Relaxed structures: NbWS2Se2

Hydrostatic pressure was applied to NbWS2Se2. The atoms and the lattice relaxed at each pressure.

NbWS2Se2 (P-6m2), at 0.5 GPa, relaxed in PBE+D3(BJ) (GPAW):
{"group": "P-6m2", "cell": {"a": 3.267, "c": 12.313}, "sites": [["Nb", "1a", 0, 0, 0], ["S", "2g", 0, 0, 0.3754], ["Se", "2h", "1/3", "2/3", 0.141], ["W", "1d", "1/3", "2/3", 0.5]]}

NbWS2Se2 (P-6m2), at 1 GPa, relaxed in PBE+D3(BJ) (GPAW):
{"group": "P-6m2", "cell": {"a": 3.262, "c": 12.246}, "sites": [["Nb", "1a", 0, 0, 0], ["S", "2g", 0, 0, 0.3746], ["Se", "2h", "1/3", "2/3", 0.1418], ["W", "1d", "1/3", "2/3", 0.5]]}

NbWS2Se2 (P-6m2), at 1.5 GPa, relaxed in PBE+D3(BJ) (GPAW):
{"group": "P-6m2", "cell": {"a": 3.256, "c": 12.185}, "sites": [["Nb", "1a", 0, 0, 0], ["S", "2g", 0, 0, 0.374], ["Se", "2h", "1/3", "2/3", 0.1425], ["W", "1d", "1/3", "2/3", 0.5]]}

NbWS2Se2 (P-6m2), at 2 GPa, relaxed in PBE+D3(BJ) (GPAW):
{"group": "P-6m2", "cell": {"a": 3.251, "c": 12.13}, "sites": [["Nb", "1a", 0, 0, 0], ["S", "2g", 0, 0, 0.3733], ["Se", "2h", "1/3", "2/3", 0.1432], ["W", "1d", "1/3", "2/3", 0.5]]}
